Relaxed structures: SbAsO3

Sheets with different numbers of (010) layers were taken from layered SbAsO3, stacked as in the bulk. Each sheet stands free in vacuum, and its atoms and in-plane lattice relaxed.

SbAsO3 (P21/c), relaxed in HSE06+D3 (VASP):
{"group": "P2_1/c", "cell": {"a": 4.589, "b": 13.286, "c": 6.792, "beta": 126.49}, "sites": [["As", "4e", 0.2814, 0.0976, 0.7423], ["O", "4e", 0.011, 0.5964, 0.6669], ["O", "4e", 0.1409, 0.2112, 0.5706], ["O", "4e", 0.3494, 0.6407, 0.4605], ["Sb", "4e", 0.171, 0.1459, 0.1666]]}

A sheet of SbAsO3 (P21/c), 1 layer, relaxed in HSE06+D3 (VASP):
10
Lattice="5.4872 0.0405 0 -0.3867 4.5655 0 0 0 17.1953" pbc="T T F"
As 3.84 2.204 6.547
O 4.164 3.947 6.614
O 0.017 1.806 7.107
Sb 0.454 4.554 7.235
O 2.919 2.013 8.061
O -0.018 4.275 9.135
Sb 3.391 2.291 9.961
O 2.567 4.109 10.088
O 1.614 1.644 10.582
As 0.903 4.467 10.648

A sheet of SbAsO3 (P21/c), 1 layer, relaxed in rVV10 (our DFT code):
10
Lattice="5.4138 0.0654 0 -0.3606 4.5351 0 0 0 17.1953" pbc="T T F"
As 3.781 2.202 6.474
O 4.098 3.988 6.547
O 0.075 1.829 7.063
Sb 0.528 4.478 7.252
O 2.826 1.988 8.025
O -0.062 4.223 9.171
Sb 3.416 2.243 9.943
O 2.602 4.129 10.132
O 1.571 1.688 10.648
As 0.894 4.437 10.722

A sheet of SbAsO3 (P21/c), 1 layer, relaxed in r2SCAN+D3(BJ) (our DFT code):
10
Lattice="5.3875 0.0742 0 -0.3515 4.5358 0 0 0 17.1953" pbc="T T F"
As 3.776 2.226 6.536
O 4.097 3.969 6.633
O 0.048 1.798 7.117
Sb 0.505 4.503 7.257
O 2.851 2.012 8.048
O -0.019 4.243 9.147
Sb 3.374 2.272 9.938
O 2.566 4.103 10.078
O 1.579 1.664 10.562
As 0.907 4.457 10.659

A sheet of SbAsO3 (P21/c), 2 layers, relaxed in HSE06+D3 (VASP):
20
Lattice="5.497 0.0048 0 -0.4168 4.5731 0 0 0 23.7462" pbc="T T F"
As 3.821 2.162 6.494
O 4.133 3.907 6.574
O -0.005 1.807 7.043
Sb 0.42 4.571 7.153
O 2.906 1.95 8.009
O -0.014 4.297 9.062
Sb 3.432 2.258 9.899
O 2.577 4.064 9.985
O 1.682 1.584 10.593
As 0.923 4.413 10.568
As 4.157 0.165 13.178
O 3.399 2.993 13.153
O 2.503 0.514 13.761
Sb 1.648 2.32 13.847
O 5.094 0.281 14.684
O 2.174 2.628 15.737
Sb 4.66 0.007 16.593
O 5.085 2.771 16.704
O 0.947 0.671 17.173
As 1.259 2.416 17.252

A sheet of SbAsO3 (P21/c), 2 layers, relaxed in rVV10 (our DFT code):
20
Lattice="5.453 0.0312 0 -0.3913 4.5439 0 0 0 23.7462" pbc="T T F"
As 3.742 2.195 6.471
O 4.049 3.984 6.547
O 0.006 1.863 7.053
Sb 0.448 4.532 7.213
O 2.787 1.971 8.019
O -0.104 4.271 9.142
Sb 3.423 2.247 9.932
O 2.579 4.127 10.062
O 1.589 1.665 10.689
As 0.878 4.414 10.677
As 4.183 0.161 13.069
O 3.473 2.91 13.057
O 2.482 0.448 13.684
Sb 1.639 2.329 13.814
O 5.166 0.304 14.604
O 2.274 2.604 15.727
Sb 4.614 0.043 16.533
O 5.056 2.712 16.694
O 1.012 0.592 17.199
As 1.32 2.38 17.275

A sheet of SbAsO3 (P21/c), 2 layers, relaxed in r2SCAN+D3(BJ) (our DFT code):
20
Lattice="5.399 0.0328 0 -0.386 4.5439 0 0 0 23.7462" pbc="T T F"
As 3.745 2.199 6.567
O 4.051 3.944 6.679
O 0.016 1.821 7.13
Sb 0.46 4.545 7.244
O 2.829 1.958 8.08
O -0.011 4.292 9.147
Sb 3.424 2.251 9.958
O 2.581 4.07 10.042
O 1.659 1.611 10.671
As 0.934 4.408 10.651
As 4.079 0.169 13.096
O 3.354 2.965 13.075
O 2.432 0.507 13.704
Sb 1.589 2.326 13.788
O 5.024 0.285 14.599
O 2.184 2.619 15.666
Sb 4.553 0.032 16.502
O 4.997 2.755 16.616
O 0.962 0.633 17.067
As 1.268 2.378 17.179

A sheet of SbAsO3 (P21/c), 3 layers, relaxed in HSE06+D3 (VASP):
30
Lattice="5.4809 -0.0011 0 -0.4204 4.566 0 0 0 30.2972" pbc="T T F"
As 3.825 2.15 6.395
O 4.136 3.895 6.465
O 0.017 1.805 6.942
Sb 0.438 4.561 7.053
O 2.914 1.943 7.913
O -0.006 4.283 8.958
Sb 3.436 2.25 9.804
O 2.581 4.057 9.892
O 1.682 1.581 10.492
As 0.923 4.402 10.47
As 4.13 0.175 13.121
O 3.376 2.994 13.115
O 2.464 0.515 13.684
Sb 1.607 2.32 13.763
O 5.051 0.323 14.633
O 2.101 2.607 15.664
Sb 4.558 0.037 16.534
O 4.995 2.797 16.613
O 0.846 0.712 17.183
As 1.179 2.459 17.176
As 3.874 2.118 19.827
O 4.212 3.863 19.805
O 0.051 1.774 20.405
Sb 0.486 4.534 20.493
O 2.945 1.999 21.339
O -0.037 4.227 22.384
Sb 3.389 2.278 23.245
O 2.547 4.087 23.355
O 1.606 1.612 23.832
As 0.874 4.433 23.902

A sheet of SbAsO3 (P21/c), 3 layers, relaxed in rVV10 (our DFT code):
30
Lattice="5.4651 0.0208 0 -0.4007 4.5475 0 0 0 30.2972" pbc="T T F"
As 3.768 2.182 6.472
O 4.072 3.97 6.546
O 0.019 1.861 7.056
Sb 0.457 4.535 7.211
O 2.811 1.959 8.018
O -0.092 4.269 9.14
Sb 3.445 2.24 9.931
O 2.595 4.118 10.056
O 1.614 1.652 10.691
As 0.894 4.404 10.674
As 4.211 0.145 13.062
O 3.492 2.895 13.054
O 2.501 0.427 13.666
Sb 1.647 2.301 13.777
O 5.187 0.305 14.595
O 2.254 2.568 15.702
Sb 4.58 0.038 16.52
O 5.033 2.711 16.631
O 0.96 0.611 17.243
As 1.278 2.408 17.236
As 3.827 2.14 19.623
O 4.146 3.936 19.607
O 0.062 1.834 20.241
Sb 0.512 4.503 20.366
O 2.841 2.005 21.157
O -0.122 4.222 22.279
Sb 3.39 2.272 23.086
O 2.552 4.145 23.241
O 1.54 1.686 23.751
As 0.835 4.445 23.825

A sheet of SbAsO3 (P21/c), 3 layers, relaxed in r2SCAN+D3(BJ) (our DFT code):
30
Lattice="5.3978 0.0229 0 -0.3941 4.5464 0 0 0 30.2972" pbc="T T F"
As 3.761 2.177 6.573
O 4.066 3.922 6.678
O 0.034 1.81 7.134
Sb 0.472 4.538 7.249
O 2.847 1.942 8.088
O -0.005 4.282 9.15
Sb 3.434 2.242 9.967
O 2.586 4.058 10.048
O 1.67 1.598 10.676
As 0.938 4.397 10.655
As 4.068 0.175 13.12
O 3.343 2.971 13.12
O 2.41 0.507 13.709
Sb 1.558 2.321 13.778
O 5.001 0.33 14.626
O 2.105 2.591 15.671
Sb 4.454 0.059 16.519
O 4.912 2.792 16.588
O 0.841 0.687 17.177
As 1.172 2.437 17.177
As 3.834 2.135 19.642
O 4.172 3.883 19.621
O 0.084 1.774 20.25
Sb 0.539 4.504 20.331
O 2.891 2.02 21.147
O -0.049 4.204 22.209
Sb 3.368 2.276 23.048
O 2.536 4.094 23.163
O 1.564 1.637 23.619
As 0.865 4.439 23.724
